Crystal record: NbSbCl (P3m1)

NbSbCl was modelled from NbPCl (P3m1; itself made from NbS2 by substitution) by replacing P by Sb.

Method
PBE+D3(BJ): plane-wave DFT (GPAW), gave the structure
optB88-vdW: plane-wave DFT (VASP), relaxed for itself

Computing times, on virtual CPUs of a shared server
Method | k-points | One run
PBE+D3(BJ) (GPAW) | 13×13×6 | 87 s on 2 CPUs
optB88-vdW (VASP) | 13×13×6 | not given
TPSS (VASP) | 13×13×6 | not given
One run is the wall time to compute the 3-atom cell from scratch, at fixed geometry with those k-points, plus any analysis of its bands, orbitals and charges, which differs between methods.

The cell's proportions changed by 31% as it relaxed. The density of states is a broadened average over interpolated bands, and can be 20% or more from the value at the Fermi level itself. The Fermi velocity is from interpolated bands, which at times puts it 10 to 20% too low.

Structure
The crystal is trigonal (P3m1). Its primitive cell in POSCAR format:
NbSbCl
1.0
3.1656 0 0
-1.5828 2.7414 0
0 0 7.4245
Sb Cl Nb
1 1 1
Direct
0.6667 0.3333 0.714
0.3333 0.6667 0.258
0 0 0.028

Properties
Method | Formation energy (eV/atom) | Volume per atom (Å³) | Density of states at E_F (states/eV per atom) | Mean Fermi velocity (10⁵ m/s)
PBE+D3(BJ) | −0.562 | 21.48 | 0.53 | 4.2
optB88-vdW | −0.600 | 22.76 | 0.57 | 4.0

It has no band gap in PBE+D3(BJ), and the states at the Fermi level are mainly Nb d. Local-orbital vdW-DF2 in the program SIESTA disagrees on the volume per atom, giving 25.54 Å³.